Relaxed structures: V2AlC

In V2AlC, every V atom was replaced by Ti, Cr, Ta or W. Each began in the structure of V2AlC, and the atoms and the lattice relaxed within its symmetry.

V2AlC (P63/mmc), relaxed in MS2 (VASP):
{"group": "P6_3/mmc", "cell": {"a": 2.895, "c": 13.072}, "sites": [["Al", "2c", "1/3", "2/3", 0.25], ["C", "2a", 0, 0, 0], ["V", "4f", "1/3", "2/3", 0.5861]]}

Cr2AlC (P63/mmc), relaxed in MS2 (VASP):
{"group": "P6_3/mmc", "cell": {"a": 2.825, "c": 12.544}, "sites": [["Al", "2c", "1/3", "2/3", 0.25], ["C", "2a", 0, 0, 0], ["Cr", "4f", "1/3", "2/3", 0.5852]]}

Ta2AlC (P63/mmc), relaxed in MS2 (VASP):
{"group": "P6_3/mmc", "cell": {"a": 3.069, "c": 13.863}, "sites": [["Al", "2c", "1/3", "2/3", 0.25], ["C", "2a", 0, 0, 0], ["Ta", "4f", "1/3", "2/3", 0.5901]]}

W2AlC (P63/mmc), relaxed in r2SCAN (VASP):
{"group": "P6_3/mmc", "cell": {"a": 2.98, "c": 13.708}, "sites": [["Al", "2c", "1/3", "2/3", 0.25], ["C", "2a", 0, 0, 0], ["W", "4f", "1/3", "2/3", 0.5913]]}

W2AlC (P63/mmc), relaxed in PBEsol (VASP):
{"group": "P6_3/mmc", "cell": {"a": 2.977, "c": 13.631}, "sites": [["Al", "2c", "1/3", "2/3", 0.25], ["C", "2a", 0, 0, 0], ["W", "4f", "1/3", "2/3", 0.5907]]}

W2AlC (P63/mmc), relaxed in MS2 (VASP):
{"group": "P6_3/mmc", "cell": {"a": 2.922, "c": 13.957}, "sites": [["Al", "2c", "1/3", "2/3", 0.25], ["C", "2a", 0, 0, 0], ["W", "4f", "1/3", "2/3", 0.5933]]}

W2AlC (P63/mmc), held on the lattice of V2AlC, relaxed in r2SCAN (VASP):
{"group": "P6_3/mmc", "cell": {"a": 2.887, "c": 13.117}, "sites": [["Al", "2c", "1/3", "2/3", 0.25], ["C", "2a", 0, 0, 0], ["W", "4f", "1/3", "2/3", 0.5956]]}

W2AlC (P63/mmc), held on the lattice of V2AlC, relaxed in PBEsol (VASP):
{"group": "P6_3/mmc", "cell": {"a": 2.88, "c": 13.029}, "sites": [["Al", "2c", "1/3", "2/3", 0.25], ["C", "2a", 0, 0, 0], ["W", "4f", "1/3", "2/3", 0.5952]]}

W2AlC (P63/mmc), held on the lattice of V2AlC, relaxed in MS2 (VASP):
{"group": "P6_3/mmc", "cell": {"a": 2.894, "c": 13.072}, "sites": [["Al", "2c", "1/3", "2/3", 0.25], ["C", "2a", 0, 0, 0], ["W", "4f", "1/3", "2/3", 0.5951]]}
